Crystal record: RbNaMgSe2 (I-4m2)

This crystal was built from RbNaCdSe2 (I-4m2) by replacing Cd by Mg.

Method
The geometry is from r2SCAN (VASP, 450 eV cutoff) under symmetry constraints. Single-point runs followed with the hybrid HSE06 (VASP). Values from PBEsol (VASP) and the machine-learned potential PET-OMat-S follow a separate relaxation.

Computing times, on virtual CPUs of a shared Intel Xeon server
Method | k-points | One run
r2SCAN (VASP) | 6×6×6 | 2.6 min on 1 CPU
PBEsol (VASP) | 6×6×6 | 42 s on 1 CPU
TPSS (VASP) | 6×6×6 | 3.5 min on 1 CPU
mBEEF (VASP) | 6×6×6 | 3 min on 1 CPU
HSE06 (VASP) | 3×3×3 | 92 s on 1 CPU
RS-DDH (VASP) | 3×3×3 | 98 s on 1 CPU
HSE06+BSE (VASP) | 7×7×7 | 19 min on 16 CPUs
PET-OMat-S | n/a | under 1 s on 1 CPU
One run is the wall time to compute the 5-atom cell from scratch, at fixed geometry with those k-points, plus any analysis of its bands, orbitals and charges, which differs between methods. One run of RS-DDH (VASP) leaves out the run for its permittivity. The time of a method with +BSE in its name includes its semilocal bands and screening, but not the run whose gap it borrows.

Structure
The crystal is tetragonal (I-4m2). Its primitive cell in extended XYZ format, in Å:
5
Lattice="0 -4.4898 0 -4.4898 0 0 2.2449 -2.2449 -7.1923" pbc="T T T"
Na 0 -2.245 -3.596
Se -2.245 -2.245 -2.102
Se 0 -4.49 -5.091
Rb 0 0 0
Mg -2.245 -4.49 -3.596

Properties
Property | Method and value
Band gap (eV) | r2SCAN gives 2.60, HSE06 gives 2.90, PBEsol gives 1.89
Formation energy (eV/atom) | r2SCAN gives −1.355, PBEsol gives −1.118, PET-OMat-S gives −1.141
Volume per atom (Å³) | r2SCAN gives 29.00, PBEsol gives 28.34, PET-OMat-S gives 30.04
Bulk modulus (GPa) | PBEsol gives 20, PET-OMat-S gives 19
Harmonic-mean electron mass (m_e) | r2SCAN gives 0.252, PBEsol gives 0.217
Harmonic-mean hole mass (m_e) | r2SCAN gives 1.22, PBEsol gives 1.11
Long-wavelength refractive index | PBEsol gives 2.08
Shear modulus (GPa) | PBEsol gives 9, PET-OMat-S gives 7
Highest TO phonon at Γ (cm⁻¹) | PBEsol gives 277, PET-OMat-S gives 266

In r2SCAN the gap is indirect; the valence edge is mainly Se p; the conduction edge is mainly Se s and Mg s. Excitons were added by the Bethe-Salpeter equation (HSE06+BSE, in VASP), on r2SCAN bands moved rigidly to the gap of HSE06. The equation's k-mesh and limited bands can put its refractive index 5% off, or 10% near the absorption edge. HSE06's gap is often 1 to 3 eV too narrow in a wide-gap crystal, and about 1 eV in a thin film, which puts the excitons too low by as much, and an index up to 15% too high. In HSE06+BSE, the mean refractive index at 589 nm is 2.40.

Stability
At 0 K, PBEsol finds no imaginary vibration at the zone centre.